Relaxed structures: LiGaAsI

Films of LiGaAsI with (11-20) faces were cut to different thicknesses. Each has the bulk's composition, and bare surfaces. Indices refer to the conventional cell of the ordered crystal (R3m). The in-plane lattice was held at the bulk's, and all atoms relaxed.

The (11-20) surface of LiGaAsI (R3m), 6.2 Å film, relaxed in PBE (GPAW):
12
Lattice="7.8677 -0.0001 0 -2.1867 6.8435 0 0 0 17.1482" pbc="T T F"
I 4.758 2.863 6.216
As -0.888 6.413 6.27
Li 3.82 0.238 6.674
Ga -0.713 4.153 7.006
Ga 0.778 0.211 8.574
As 0.663 2.802 8.574
Li 3.293 3.581 8.574
I 3.374 6.271 8.574
Ga -0.713 4.153 10.142
Li 3.82 0.238 10.475
I 4.758 2.863 10.932
As -0.888 6.413 10.878

The (11-20) surface of LiGaAsI (R3m), 8.3 Å film, relaxed in PBE (GPAW):
16
Lattice="7.8677 -0.0001 0 -2.1867 6.8435 0 0 0 19.2222" pbc="T T F"
I 4.73 2.868 6.129
As -0.865 6.377 6.275
Li 3.802 0.297 6.749
Ga -0.807 4.154 7.134
Li 3.149 3.613 8.328
Ga 0.666 0.33 8.474
As 0.598 2.85 8.634
I 3.436 6.309 8.595
I 4.53 2.887 10.627
As -0.496 6.272 10.588
Ga -0.428 3.752 10.749
Li 4.242 0.191 10.894
Ga 0.286 0.733 12.088
Li 2.709 3.719 12.473
As 0.228 2.955 12.947
I 3.637 6.289 13.094

The (11-20) surface of LiGaAsI (R3m), 10.4 Å film, relaxed in PBE (GPAW):
20
Lattice="7.8677 -0.0001 0 -2.1867 6.8435 0 0 0 21.2962" pbc="T T F"
I 4.73 2.889 6.119
As -0.904 6.398 6.302
Li 3.761 0.328 6.66
Ga -0.798 4.175 7.132
Li 3.168 3.614 8.339
Ga 0.584 0.303 8.516
I 3.395 6.315 8.474
As 0.609 2.833 8.604
Li 4.105 0.205 10.648
I 4.61 2.927 10.648
Ga -0.424 3.837 10.648
As -0.61 6.322 10.648
As 0.609 2.833 12.692
Ga 0.584 0.303 12.78
I 3.395 6.315 12.822
Li 3.168 3.614 12.957
Ga -0.798 4.175 14.164
Li 3.761 0.328 14.636
As -0.904 6.398 14.994
I 4.73 2.889 15.178

The (11-20) surface of LiGaAsI (R3m), 12.4 Å film, relaxed in PBE (GPAW):
24
Lattice="7.8677 -0.0001 0 -2.1867 6.8435 0 0 0 23.3702" pbc="T T F"
I 4.735 2.892 6.073
As -0.903 6.401 6.307
Li 3.762 0.344 6.654
Ga -0.808 4.177 7.143
Li 3.122 3.63 8.248
Ga 0.585 0.328 8.511
I 3.393 6.32 8.467
As 0.581 2.849 8.644
I 4.568 2.926 10.537
As -0.588 6.307 10.622
Li 4.125 0.209 10.661
Ga -0.512 3.814 10.693
Ga 0.582 0.392 12.677
As 0.505 2.885 12.748
Li 3.032 3.631 12.709
I 3.474 6.348 12.833
As -0.512 6.271 14.726
I 4.487 2.899 14.903
Ga -0.508 3.75 14.859
Li 4.216 0.208 15.122
Ga 0.286 0.755 16.227
Li 2.668 3.766 16.716
As 0.191 2.98 17.063
I 3.642 6.314 17.297
